Orthorhombic Ta3Mo5 from first principles

Ta3Mo5 was built from Nb3Mo5 (Imm2) by replacing Nb by Ta.

How was it computed?
r2SCAN: meta-GGA DFT (our DFT code), gave the structure
HSE06: hybrid DFT (our DFT code), relaxed for itself
PBEsol: plane-wave DFT (our DFT code), relaxed for itself
PET-OMAD-S: machine-learned potential, relaxed for itself

Computing times, on virtual CPUs of a shared AMD EPYC server
Method | k-points | One run
r2SCAN (our DFT code) | 11×11×11 | 3.6 min on 1 CPU
r2SCAN (VASP) | 11×11×11 | not given
PBEsol (our DFT code) | 11×11×11 | 1.9 min on 1 CPU
r2SCAN+SOC (our DFT code) | 11×11×11 | 2.1 min on 6 CPUs
HSE06 (our DFT code) | 9×9×9 | 63 s on 16 CPUs
HISS (our DFT code) | 9×9×9 | 72 s on 16 CPUs
PET-OMAD-S | n/a | under 1 s on 1 CPU
One run is the wall time to compute the 8-atom cell from scratch, at fixed geometry with those k-points, plus any analysis of its bands, orbitals and charges, which differs between methods.

HSE06 tends to make a metal's bands too wide and its moments too large, so a GGA is often nearer to measurement. The density of states is a broadened average over interpolated bands, and can be 20% or more from the value at the Fermi level itself.

Where are the atoms?
The crystal is orthorhombic (Imm2). Its primitive cell in POSCAR format:
Ta3Mo5
1.0
-3.2008 0 0
0 4.5173 0
1.6004 -2.2586 -9.0692
Ta Mo
3 5
Direct
0.9996 0.9996 0.9991
0.754 0.754 0.508
0.6313 0.1313 0.2626
0.5035 0.5035 0.0069
0.2565 0.2565 0.513
0.8777 0.3777 0.7553
0.3783 0.8783 0.7567
0.1255 0.6255 0.251

What does the calculation predict?
Property | Method and value
Formation energy (eV/atom) | r2SCAN gives −0.161, HSE06 gives −0.173, PBEsol gives −0.154, PET-OMAD-S gives −0.137
Volume per atom (Å³) | r2SCAN gives 16.39, HSE06 gives 16.26, PBEsol gives 16.08, PET-OMAD-S gives 16.09
Bulk modulus (GPa) | PBEsol gives 255, PET-OMAD-S gives 230
Density of states at E_F (states/eV per atom) | r2SCAN gives 0.48, HSE06 gives 0.40, PBEsol gives 0.49
Shear modulus (GPa) | PBEsol gives 109, PET-OMAD-S gives 78
Debye temperature from elasticity (K) | PBEsol gives 379, PET-OMAD-S gives 323

It has no band gap in r2SCAN, and the states at the Fermi level are mainly Mo d and Ta d. It has none in HSE06 or HISS either.

What is known of its stability?
At 0 K, PBEsol finds no imaginary vibration at the zone centre.